Relaxed structures: PdNiGe

One point defect at a time was put into PdNiGe: Ge vacancy; Pd-on-Ge antisite; Ni-on-Pd antisite. The perfect cell has 24 atoms. Its lattice was held, and the atoms relaxed.

A neutral Pd-on-Ge antisite in PdNiGe (P4/nmm), 24-atom cell, relaxed in PBEsol:
{"group": "I4mm", "cell": {"a": 7.164, "c": 12.418}, "sites": [["Ge", "2a", 0, 0, 0.6204], ["Ge", "4b", 0, 0.5, 0.1221], ["Ge", "8c", 0.2498, 0.2498, 0.375], ["Ni", "8d", 0, 0.2499, 0.9959], ["Ni", "8d", 0, 0.2529, 0.4998], ["Pd", "2a", 0, 0, 0.1354], ["Pd", "2a", 0, 0, 0.3408], ["Pd", "2a", 0, 0, 0.8215], ["Pd", "4b", 0, 0.5, 0.3193], ["Pd", "8c", 0.2386, 0.2386, 0.6791]]}

A neutral Ni-on-Pd antisite in PdNiGe (P4/nmm), 24-atom cell, relaxed in PBEsol:
{"group": "I4mm", "cell": {"a": 7.164, "c": 12.418}, "sites": [["Ge", "2a", 0, 0, 0.129], ["Ge", "2a", 0, 0, 0.6239], ["Ge", "4b", 0, 0.5, 0.1217], ["Ge", "8c", 0.2466, 0.2466, 0.3763], ["Ni", "2a", 0, 0, 0.3232], ["Ni", "8d", 0, 0.2486, 0.4995], ["Ni", "8d", 0, 0.2487, 0.9996], ["Pd", "2a", 0, 0, 0.821], ["Pd", "4b", 0, 0.5, 0.3194], ["Pd", "8c", 0.2493, 0.2493, 0.1798]]}
